MnZnO3 (R32)

MnZnO3 was modelled from CeZnO3 (R32; itself made from Al2O3 by substitution) by replacing Ce by Mn.

Method
PBEsol: plane-wave DFT (our DFT code), gave the structure
vdW-DF-cx+U: plane-wave DFT (VASP; U = 4 eV on Mn d, U = 7.5 eV on Zn d, U = 4.5 eV on Ce f), at the PBEsol geometry
MACE-MPA-0: machine-learned potential, relaxed for itself

Computing times, on virtual CPUs of a shared Intel Xeon (Granite Rapids) server
Method | k-points | One run
PBEsol (our DFT code) | 6×6×6 | 3 min on 1 CPU
vdW-DF-cx+U (VASP) | 6×6×6 | not given
r2SCAN+rVV10 (our DFT code) | 6×6×6 | 2.4 min on 2 CPUs
MACE-MPA-0 | n/a | under 1 s on 1 CPU
One run is the wall time to compute the 10-atom cell from scratch, at fixed geometry with those k-points, plus any analysis of its bands, orbitals and charges, which differs between methods.

The formation energy's elemental references include antiferromagnetic fcc Mn. Bulk MnZnO3 was computed with parallel spins. At its relaxed geometry under PBEsol, the lower of two antiparallel starts ends about 35 meV per magnetic atom lower, so the moment, gap and stability given are not the ground state's.

Properties
Property | PBEsol | vdW-DF-cx+U | MACE-MPA-0
Band gap (eV) | 0.86 | 1.31 | n/a
Formation energy (eV/atom) | −1.593 | n/a | n/a
Spin moment per atom (μB) | 0.60 | 0.60 | n/a
Volume per atom (Å³) | 9.60 | n/a | 10.20
Bulk modulus (GPa) | 208 | n/a | 170

In PBEsol the valence edge is mainly O p and Mn d; the conduction edge is mainly Mn d.

Experiment
A sample of this composition has been made, with a cell that fits R-3 (Haraguchi et al., 2019).

Stability
At 0 K, PBEsol finds no imaginary vibration at the zone centre.

Structure
The crystal is trigonal (R32). Its primitive cell in extended XYZ format, in Å:
10
Lattice="2.5044 1.4459 4.4168 -2.5044 1.4459 4.4168 0 -2.8918 4.4168" pbc="T T T"
O 1.099 1.446 4.417
O -0.837 -1.449 6.625
O 0.702 -1.675 4.417
O -1.802 0.229 4.417
O -0.837 1.449 6.625
O 1.673 0 6.625
Zn 0 0 5.203
Zn 0 0 8.047
Mn 0 0 11.934
Mn 0 0 1.316